Relaxed structures: BaIn2Te4

In BaIn2Te4, every In atom was replaced by Al, Sc or Tl. Each began in the structure of BaIn2Te4, and the atoms and the lattice relaxed within its symmetry.

BaAl2Te4 (Cccm), relaxed in HSE06 (our DFT code):
{"group": "Cccm", "cell": {"a": 6.737, "b": 12.204, "c": 12.251}, "sites": [["Al", "8l", 0.0009, 0.2562, 0.5], ["Ba", "4a", 0, 0, 0.25], ["Te", "8k", 0.25, 0.25, 0.3348], ["Te", "8l", 0.2396, 0.0849, 0]]}

BaSc2Te4 (Cccm), relaxed in PBEsol (Quantum ESPRESSO):
{"group": "Cccm", "cell": {"a": 7.293, "b": 11.853, "c": 11.977}, "sites": [["Ba", "4a", 0, 0, 0.25], ["Sc", "8l", 0.0025, 0.2644, 0.5], ["Te", "8k", 0.25, 0.25, 0.3229], ["Te", "8l", 0.2275, 0.0744, 0]]}

BaSc2Te4 (Cccm), relaxed in r2SCAN (our DFT code):
{"group": "Cccm", "cell": {"a": 7.396, "b": 12.231, "c": 12.279}, "sites": [["Ba", "4a", 0, 0, 0.25], ["Sc", "8l", 0.0019, 0.2644, 0.5], ["Te", "8k", 0.25, 0.25, 0.3279], ["Te", "8l", 0.2263, 0.0799, 0]]}

BaTl2Te4 (Cccm), relaxed in PBEsol (Quantum ESPRESSO):
{"group": "Cccm", "cell": {"a": 7.11, "b": 11.974, "c": 12.239}, "sites": [["Ba", "4a", 0, 0, 0.25], ["Te", "8k", 0.25, 0.25, 0.3119], ["Te", "8l", 0.2176, 0.0609, 0], ["Tl", "8l", 0.0031, 0.2704, 0.5]]}

BaSc2Te4 (Cccm), held on the lattice of BaIn2Te4, relaxed in HSE06 (our DFT code):
{"group": "Cccm", "cell": {"a": 7.214, "b": 12.219, "c": 12.332}, "sites": [["Ba", "4a", 0, 0, 0.25], ["Sc", "8l", 0.002, 0.2633, 0.5], ["Te", "8k", 0.25, 0.25, 0.3268], ["Te", "8l", 0.2273, 0.0779, 0]]}

BaSc2Te4 (Cccm), held on the lattice of BaIn2Te4, relaxed in PBEsol (Quantum ESPRESSO):
{"group": "Cccm", "cell": {"a": 7.098, "b": 11.954, "c": 12.085}, "sites": [["Ba", "4a", 0, 0, 0.25], ["Sc", "8l", 0.0021, 0.2622, 0.5], ["Te", "8k", 0.25, 0.25, 0.3221], ["Te", "8l", 0.2304, 0.073, 0]]}

BaSc2Te4 (Cccm), held on the lattice of BaIn2Te4, relaxed in r2SCAN (our DFT code):
{"group": "Cccm", "cell": {"a": 7.228, "b": 12.245, "c": 12.346}, "sites": [["Ba", "4a", 0, 0, 0.25], ["Sc", "8l", 0.0019, 0.2628, 0.5], ["Te", "8k", 0.25, 0.25, 0.3268], ["Te", "8l", 0.2289, 0.078, 0]]}
